Relaxed structures: ZrPtSe3Te

In ZrPtSe3Te, a fraction x of the Zr atoms was replaced by Ti. Every composition used one cell of 12 atoms with 2 of these sites, and the atoms and the lattice relaxed.

ZrPtSe3Te (Cm), relaxed in r2SCAN+D3(BJ) (VASP):
{"group": "Cm", "cell": {"a": 6.613, "b": 3.818, "c": 11.78, "beta": 90.02}, "sites": [["Pt", "2a", 0.5, 0.5, 0.9914], ["Se", "2a", 0.1666, 0.5, 0.8807], ["Se", "2a", 0.1667, 0.5, 0.3727], ["Se", "2a", 0.3333, 0, 0.6372], ["Te", "2a", 0.3334, 0, 0.1121], ["Zr", "2a", 0, 0, 0.5058]]}

ZrPtSe3Te (Cm), relaxed in rev-vdW-DF2 (Quantum ESPRESSO):
{"group": "Cm", "cell": {"a": 6.634, "b": 3.829, "c": 11.598, "beta": 90.05}, "sites": [["Pt", "2a", 0.5, 0.5, 0.0097], ["Se", "2a", 0.1668, 0.5, 0.3595], ["Se", "2a", 0.3332, 0, 0.631], ["Se", "2a", 0.3334, 0, 0.1221], ["Te", "2a", 0.1665, 0.5, 0.8832], ["Zr", "2a", 0.5, 0.5, 0.4945]]}

ZrTiPt2Se6Te2 (Cm), relaxed in rev-vdW-DF2 (Quantum ESPRESSO):
{"group": "Cm", "cell": {"a": 23.757, "b": 3.789, "c": 6.567, "beta": 105.95}, "sites": [["Pt", "2a", 0.0048, 0, 0.0041], ["Pt", "2a", 0.0055, 0.5, 0.5059], ["Se", "2a", 0.0627, 0.5, 0.228], ["Se", "2a", 0.0633, 0, 0.7306], ["Se", "2a", 0.18, 0, 0.5019], ["Se", "2a", 0.1824, 0.5, 0.0275], ["Se", "2a", 0.3128, 0.5, 0.469], ["Se", "2a", 0.315, 0, 0.9921], ["Te", "2a", 0.4393, 0, 0.7718], ["Te", "2a", 0.44, 0.5, 0.2743], ["Ti", "2a", 0.2473, 0, 0.2476], ["Zr", "2a", 0.2471, 0.5, 0.7471]]}

TiPtSe3Te (Cm), relaxed in r2SCAN+D3(BJ) (VASP):
{"group": "Cm", "cell": {"a": 6.46, "b": 3.729, "c": 11.43, "beta": 90.03}, "sites": [["Pt", "2a", 0.0002, 0, 0.0096], ["Se", "2a", 0.1666, 0.5, 0.3682], ["Se", "2a", 0.3331, 0, 0.621], ["Se", "2a", 0.3335, 0, 0.1271], ["Te", "2a", 0.1668, 0.5, 0.8802], ["Ti", "2a", 0.4997, 0.5, 0.4939]]}

TiPtSe3Te (Cm), relaxed in rev-vdW-DF2 (Quantum ESPRESSO):
{"group": "Cm", "cell": {"a": 6.487, "b": 3.745, "c": 11.288, "beta": 90.0}, "sites": [["Pt", "2a", 0.5, 0.5, 0.9889], ["Se", "2a", 0.1669, 0.5, 0.6346], ["Se", "2a", 0.3332, 0, 0.3763], ["Se", "2a", 0.3332, 0, 0.87], ["Te", "2a", 0.1667, 0.5, 0.1244], ["Ti", "2a", 0.5, 0.5, 0.5058]]}
